Relaxed structures: SnGe2Te3

In SnGe2Te3, every Te atom was replaced by S or Se. Each began in the structure of SnGe2Te3, and the atoms and the lattice relaxed within its symmetry.

SnGe2Te3 (Immm), unstable to distortion according to a learned potential, relaxed in PBEsol (GPAW):
{"group": "Immm", "cell": {"a": 4.255, "b": 6.037, "c": 12.789}, "sites": [["Ge", "4i", 0, 0, 0.3354], ["Sn", "2a", 0, 0, 0], ["Te", "2d", 0, 0.5, 0], ["Te", "4j", 0, 0.5, 0.3229]]}

SnGe2Se3 (Immm), unstable to distortion according to a learned potential, relaxed in PBEsol (GPAW):
{"group": "Immm", "cell": {"a": 4.012, "b": 5.699, "c": 12.088}, "sites": [["Ge", "4i", 0, 0, 0.3344], ["Se", "2d", 0, 0.5, 0], ["Se", "4j", 0, 0.5, 0.3229], ["Sn", "2a", 0, 0, 0]]}
